Crystal record: LiMnTiO4 (C2/c)

The starting structure is Materials Project mp-1301329.

VASP relaxed the atoms and the lattice in PBE+U, with PBE PAW potentials (Li_sv, O, Ti_pv, Mn_pv), a 520 eV cutoff, Gaussian smearing of 0.05 eV, U = 3.9 eV on Mn d and 5×5×5 k-points along the computed cell's own vectors. r2SCAN was run once at that geometry, with no U, from the same starting spins. The spins are collinear and spin–orbit coupling is left out, so no moment has an orbital part. An atom's moment is the part within a sphere round it, so the atoms' moments needn't add up to the cell's. In a test, such moments on V to Ni lay typically 0.2 to 0.4 μB from measured ordered moments. In a test, a search of spin orders like the one below ended with antiparallel spins for three in four known antiferromagnets, and with parallel ones for seven in eight ferromagnets.

Computing times, on virtual CPUs of a shared Intel Xeon server
Method | k-points | Work | Runs | Total CPU time
PBE+U (VASP) | 5×5×5 | 1 cell of 14 atoms, relaxed | 7 | 3.2 h
r2SCAN (VASP) | 5×5×5 | 1 cell of 14 atoms, fixed geometry | 1 | 57 min
A total includes any relaxation, mostly from another method's geometry, and further runs for band edges, spin states, other properties or references, whose cells and meshes can differ.

The PBE+U formation energy is against the pure elements, each relaxed by the same method but with no U on Mn. It includes the fitted corrections of Wang et al. (2021) that the Materials Project uses: −0.687 eV for each O and −1.668 eV for each Mn. In a test on known compounds, such values lay typically 0.05 eV per atom from measured enthalpies, and over 0.18 in one case of ten. It doesn't show whether the crystal is stable against other compounds.

The crystal is monoclinic (C2/c). Its 14-atom cell in JSON:
{"lattice_angstrom": [[4.1434, -4.1537, -0.0044], [4.1434, 4.1537, -0.0044], [-4.0466, 0.0, 4.4451]], "species": ["Li", "Li", "O", "O", "O", "O", "O", "O", "O", "O", "Ti", "Ti", "Mn", "Mn"], "fractional": [[0.8742, 0.1258, 0.25], [0.1258, 0.8742, 0.75], [0.292, 0.2704, 0.5428], [0.7296, 0.708, 0.9572], [0.2704, 0.292, 0.0428], [0.708, 0.7296, 0.4572], [0.7158, 0.2496, 0.498], [0.7504, 0.2842, 0.002], [0.2842, 0.7504, 0.502], [0.2496, 0.7158, 0.998], [0.5, 0.5, 0.5], [0.5, 0.5, 0.0], [0.5, 0.0, 0.5], [0.0, 0.5, 0.0]]}

Spin moments in μB, in the same order of atoms:
PBE+U: 0.00 0.00 −0.02 0.02 0.02 −0.02 −0.06 0.06 −0.06 0.06 0.03 −0.03 3.83 −3.83
r2SCAN: 0.00 0.00 0.00 0.00 0.00 0.00 −0.05 0.05 −0.05 0.05 0.04 −0.04 3.69 −3.69

Property | Method and value
Net spin moment of the 14-atom cell | PBE+U gives 0.00 μB, r2SCAN gives 0.00 μB
Formation energy | PBE+U gives −2.740 eV/atom
Volume | PBE+U gives 10.92 Å³ per atom

In PBE+U the state given has antiparallel spins that cancel, and a gap at the computed k-points. Its spins started with sizes of 5 μB on Mn. The crystal was first relaxed from a start with parallel spins, and two other patterns of signs were then tried at that geometry. The lower lay 9 meV per atom of Mn below the first state, so it was relaxed in its turn and is the one given. The first had parallel spins, with a net moment of 8.00 μB for this cell. So small a difference leaves the true order open. The relaxation kept the symmetry of the atoms and their starting spins. Any distortions of under 0.02 Å were then averaged out.